Relaxed structures: Si3CO8

In Si3CO8, every Si atom was replaced by Ti, Ge or Sn. Each began in the structure of Si3CO8, and the atoms and the lattice relaxed within its symmetry.

Si3CO8 (C2), relaxed in PBEsol:
{"group": "C2", "cell": {"a": 7.028, "b": 11.164, "c": 4.651, "beta": 112.29}, "sites": [["C", "2a", 0, 0.9863, 0], ["O", "2a", 0, 0.3236, 0], ["O", "2b", 0, 0.4252, 0.5], ["O", "4c", 0.085, 0.0545, 0.2678], ["O", "4c", 0.1527, 0.9165, 0.9661], ["O", "4c", 0.1931, 0.2163, 0.6976], ["Si", "2b", 0, 0.1289, 0.5], ["Si", "4c", 0.1412, 0.3484, 0.8052]]}

Ti3CO8 (P1), relaxed in HSE06:
12
Lattice="5.1332 0.1037 -0.1743 -1.4876 7.1261 0.2515 -1.0996 -3.622 6.1997" pbc="T T T"
C 4.926 0.163 -0.079
O 2.374 6.422 0.265
O 4.557 1.379 0.44
O 0.528 4.09 0.488
O 0.878 -0.42 0.791
Ti 0.922 5.742 1.098
Ti -0.145 2.766 1.532
O 3.581 3.571 2.217
O 1.404 5.382 2.798
O 1.053 2.518 2.851
Ti 2.191 3.832 3.317
O 2.685 3.816 5.052

Ti3CO8 (P1), relaxed in HISS:
12
Lattice="5.1222 0.1075 -0.1698 -1.4789 7.1156 0.2485 -1.0948 -3.6192 6.1888" pbc="T T T"
C 4.914 0.166 -0.074
O 2.37 6.43 0.284
O 4.567 1.381 0.444
O 0.533 4.088 0.497
O 0.876 -0.426 0.775
Ti 0.924 5.736 1.096
Ti -0.14 2.763 1.526
O 3.581 3.565 2.22
O 1.058 2.524 2.836
O 1.404 5.365 2.787
Ti 2.194 3.827 3.312
O 2.666 3.804 5.045

Ge3CO8 (C2), relaxed in PBEsol:
{"group": "C2", "cell": {"a": 7.134, "b": 11.54, "c": 4.73, "beta": 110.41}, "sites": [["C", "2a", 0, 0.9873, 0], ["Ge", "2b", 0, 0.1281, 0.5], ["Ge", "4c", 0.1507, 0.3513, 0.8042], ["O", "2a", 0, 0.3033, 0], ["O", "2b", 0, 0.4371, 0.5], ["O", "4c", 0.0995, 0.0516, 0.2557], ["O", "4c", 0.1414, 0.9203, 0.9313], ["O", "4c", 0.2113, 0.2166, 0.6782]]}

Ge3CO8 (C2), relaxed in r2SCAN:
{"group": "C2", "cell": {"a": 7.132, "b": 11.526, "c": 4.731, "beta": 110.52}, "sites": [["C", "2b", 0, 0.0159, 0.5], ["Ge", "2a", 0, 0.1561, 0], ["Ge", "4c", 0.1507, 0.3796, 0.3049], ["O", "2a", 0, 0.4638, 0], ["O", "2b", 0, 0.3346, 0.5], ["O", "4c", 0.0977, 0.0804, 0.7556], ["O", "4c", 0.1418, 0.9487, 0.4342], ["O", "4c", 0.2088, 0.245, 0.18]]}

Ge3CO8 (P1), held on the lattice of Si3CO8, relaxed in PBEsol:
12
Lattice="4.645 0.0571 -0.2155 -1.401 6.4447 0.1895 -1.038 -3.3093 5.6083" pbc="T T T"
C 4.458 0.065 -0.105
O 0.463 3.593 0.167
O 3.687 1.145 0.315
Ge 0.783 5.159 0.926
O 0.76 -0.263 1.07
Ge -0.207 2.453 1.325
O 3.178 3.493 1.763
O 2.575 -1.45 2.454
O 0.908 2.071 2.635
Ge 1.949 3.452 2.974
O -1.9 3.393 4.747
O 1.115 2.194 5.445

Ge3CO8 (P1), held on the lattice of Si3CO8, relaxed in r2SCAN:
12
Lattice="4.6332 0.0552 -0.2181 -1.4001 6.4347 0.1881 -1.0377 -3.3051 5.598" pbc="T T T"
C 4.447 0.062 -0.107
O 0.449 3.595 0.176
O 3.684 1.144 0.311
Ge 0.779 5.154 0.921
O 0.762 -0.27 1.062
Ge -0.212 2.45 1.318
O 3.166 3.463 1.767
O 2.579 -1.455 2.436
O 0.901 2.084 2.62
Ge 1.943 3.447 2.967
O -1.906 3.387 4.735
O 1.106 2.189 5.441

Ge3CO8 (P1), held on the lattice of Si3CO8, relaxed in HSE06:
12
Lattice="4.6407 0.0566 -0.2129 -1.4 6.4361 0.1913 -1.0337 -3.3025 5.6073" pbc="T T T"
C 4.458 0.068 -0.106
O 0.454 3.599 0.196
O 3.712 1.148 0.318
Ge 0.787 5.157 0.927
O 0.773 -0.269 1.042
Ge -0.209 2.451 1.328
O 3.167 3.446 1.782
O 2.583 -1.461 2.433
O 0.897 2.095 2.63
Ge 1.945 3.448 2.978
O -1.92 3.391 4.74
O 1.118 2.205 5.471

Ge3CO8 (P1), held on the lattice of Si3CO8, relaxed in HISS:
12
Lattice="4.6308 0.058 -0.212 -1.3949 6.4264 0.1945 -1.032 -3.2948 5.5964" pbc="T T T"
C 4.452 0.072 -0.107
O 0.449 3.605 0.221
O 3.728 1.154 0.315
Ge 0.789 5.154 0.929
O 0.78 -0.271 1.024
Ge -0.21 2.45 1.326
O 3.155 3.416 1.789
O 0.89 2.113 2.62
O 1.187 4.955 2.61
Ge 1.941 3.442 2.975
O -1.93 3.38 4.728
O 1.113 2.217 5.483
